Relaxed structures: FeTa2O6

One point defect at a time was put into FeTa2O6: O vacancy (next to 1 Ta); Ta vacancy. The perfect cell has 36 atoms. Its lattice was held, and the atoms relaxed.

FeTa2O6 (C2/m), spin-polarized, relaxed in PBEsol:
{"group": "C2/m", "cell": {"a": 9.771, "b": 3.763, "c": 6.547, "beta": 114.77}, "sites": [["Fe", "2a", 0, 0, 0], ["O", "4i", 0.0126, 0, 0.7088], ["O", "4i", 0.1506, 0.5, 0.0895], ["O", "4i", 0.1945, 0.5, 0.5649], ["Ta", "4i", 0.1834, 0, 0.646]]}

A neutral O vacancy (next to 1 Ta) in FeTa2O6 (C2/m), 36-atom cell, spin-polarized, relaxed in PBEsol:
35
Lattice="0 7.5251 0 2.7856 -3.7626 -5.9253 -9.7711 0 -0.0691" pbc="T T T"
Fe 2.736 3.763 -5.912
Fe -6.541 0 -5.798
O -0.858 0 -5.497
O -5.81 -1.977 -5.416
O -5.81 1.977 -5.416
O -0.884 3.763 -5.357
O -3.039 -1.9 -4.304
O -3.039 1.9 -4.304
O 1.867 0 -4.225
O 1.894 3.763 -4.061
Ta -4.854 -1.905 -3.852
Ta 0.003 0 -3.915
Ta -4.854 1.905 -3.852
Ta 0.007 3.763 -3.781
O -5.263 0 -3.496
O -0.327 -1.873 -3.363
O -0.327 1.873 -3.363
O -5.185 3.763 -3.323
O -1.816 0 -2.751
O -6.648 1.891 -2.576
O -6.648 5.634 -2.576
O -1.721 3.763 -2.492
Ta -7.046 0 -2.197
Ta -7.056 3.763 -2.17
Ta -2.099 1.844 -2.127
Ta -2.099 5.681 -2.127
O -8.861 0 -1.811
O -3.965 1.83 -1.812
O -3.965 5.696 -1.812
O -8.867 3.763 -1.738
O -6.087 0 -0.623
O -1.317 1.574 -0.54
O -1.317 5.951 -0.54
Fe -4.918 1.727 -0.098
Fe -4.918 5.798 -0.098

A neutral Ta vacancy in FeTa2O6 (C2/m), 36-atom cell, spin-polarized, relaxed in PBEsol:
35
Lattice="0 7.5251 0 2.7856 -3.7626 -5.9253 -9.7711 0 -0.0691" pbc="T T T"
Fe -6.644 0.129 -5.938
Fe -2.265 2.213 -5.845
Fe -1.9 -2.233 -5.732
O -5.751 -1.545 -5.486
O -0.874 -0.554 -5.415
O -5.813 1.78 -5.405
O -1.034 3.742 -5.146
O 1.833 0.028 -4.363
O 1.864 3.692 -4.395
O -3.068 -1.904 -4.161
O -3.067 1.97 -4.125
Ta 0.019 -0.128 -3.875
Ta -5.057 -1.82 -3.822
Ta -5.055 1.997 -3.71
O -0.384 1.783 -3.537
Ta 0.26 3.666 -3.527
O -5.004 3.843 -3.528
O -0.272 -1.982 -3.308
O -5.073 0.054 -3.296
O -1.811 -0.081 -2.771
O -6.686 5.775 -2.772
O -6.674 1.864 -2.654
O -1.85 3.695 -2.397
Ta -6.974 0.038 -2.192
Ta -2.208 1.798 -2.244
Ta -2.24 5.587 -2.238
O -8.852 -0.035 -1.851
O -4.004 1.789 -1.695
O 0.691 3.645 -1.708
O -3.935 5.787 -1.522
O -1.254 1.426 -0.694
O -1.21 5.799 -0.676
O -6.08 0.099 -0.543
O -5.994 4.775 -0.46
Fe -0.292 7.374 -0.233
